Relaxed structures: PbGeBr2I2

Sheets with different numbers of (100) layers were taken from layered PbGeBr2I2, stacked as in the bulk. Indices refer to the conventional cell of the ordered crystal (P2/m). Each sheet stands free in vacuum, and its atoms and in-plane lattice relaxed.

A sheet of PbGeBr2I2 (P2/m), 1 layer, relaxed in rVV10:
6
Lattice="4.2984 0 0 0 7.5386 0 0 0 16.9381" pbc="T T F"
I 2.149 6.117 6.484
Br 0 2.628 6.883
Pb 0 0 8.469
Ge 2.149 3.769 8.469
Br 0 4.911 10.055
I 2.149 1.422 10.454

A sheet of PbGeBr2I2 (P2/m), 2 layers, relaxed in rVV10:
12
Lattice="4.3049 0 0 0 7.5465 0 0 0 23.5571" pbc="T T F"
I 2.152 6.136 6.472
Br 0 2.61 6.868
Ge 2.152 3.758 8.444
Pb 0 7.533 8.462
Br 0 4.889 10.034
I 2.152 1.441 10.431
I 2.152 6.025 13.126
Br 0 2.578 13.523
Ge 2.152 3.708 15.113
Pb 0 7.479 15.095
Br 0 4.856 16.689
I 2.152 1.33 17.085

A sheet of PbGeBr2I2 (P2/m), 3 layers, relaxed in rVV10:
18
Lattice="4.3089 0 0 0 7.5518 0 0 0 30.1762" pbc="T T F"
I 2.154 6.143 6.469
Br 0 2.613 6.867
Ge 2.154 3.761 8.441
Pb 0 7.538 8.457
Br 0 4.893 10.03
I 2.154 1.445 10.423
I 2.154 6.04 13.114
Br 0 2.56 13.508
Ge 2.154 3.696 15.088
Pb 0 7.472 15.088
Br 0 4.832 16.668
I 2.154 1.351 17.063
I 2.154 5.947 19.754
Br 0 2.499 20.146
Ge 2.154 3.63 21.735
Pb 0 7.405 21.719
Br 0 4.778 23.309
I 2.154 1.249 23.708
